Monoclinic GdY3Ga4O12 from first principles

GdY3Ga4O12 was derived from GdScO3 (Pnma) by replacing 75% of the Gd by Y in an ordered pattern, then replacing Sc by Ga.

PBEsol: plane-wave DFT, gave the structure
HSE06: hybrid DFT, at the PBEsol geometry
SevenNet-0: machine-learned potential, relaxed for itself

Computing times, on virtual CPUs of a shared AMD EPYC server
Method | k-points | One run
PBEsol | 6×5×6 | 3.8 min on 2 CPUs
r2SCAN | 6×5×6 | 2.5 min on 2 CPUs
HSE06 | 6×5×6 | 2.4 min on 16 CPUs
HISS | 6×5×6 | 2.4 min on 16 CPUs
SevenNet-0 | n/a | under 1 s on 1 CPU
One run is the wall time to compute the 20-atom cell from scratch, at fixed geometry with those k-points, plus any analysis of its bands, orbitals and charges, which differs between methods.

PBEsol: Without U the 4f levels lie too near the Fermi level. HSE06: An open 4f shell can settle in one of several states, which need not be the lowest. The spins were started parallel, and another order may lie lower.

data_GdY3Ga4O12
_symmetry_space_group_name_H-M 'Pm'
_symmetry_Int_Tables_number 6
_cell_length_a 5.253
_cell_length_b 7.549
_cell_length_c 5.54
_cell_angle_alpha 90
_cell_angle_beta 90.03
_cell_angle_gamma 90
loop_
_atom_site_label
_atom_site_fract_x
_atom_site_fract_y
_atom_site_fract_z
O1 0.6017 0.5 0.4642
O2 0.3903 0 0.5375
O3 0.1087 0 0.0359
O4 0.8913 0.5 0.9682
O5 0.6958 0.1936 0.1971
O6 0.3073 0.3042 0.8054
O7 0.1966 0.303 0.3012
O8 0.8053 0.1935 0.6962
Ga1 0.0002 0.2492 0.999
Ga2 0.4997 0.2489 0.5001
Y1 0.4805 0.5 0.0685
Y2 0.5186 0 0.932
Y3 0.9808 0 0.4301
Gd1 0.0183 0.5 0.5657

Band gap (eV): PBEsol gives 3.77, HSE06 gives 5.77
Formation energy (eV/atom): PBEsol gives −2.803, SevenNet-0 gives −2.726
Spin moment per atom (μB): PBEsol gives 0.35, HSE06 gives 0.35
Volume per atom (Å³): PBEsol gives 10.98, SevenNet-0 gives 11.47

In PBEsol the valence edge is mainly O p; the conduction edge is mainly Gd f.

At 0 K, SevenNet-0 finds no imaginary vibration in a supercell of 80 atoms.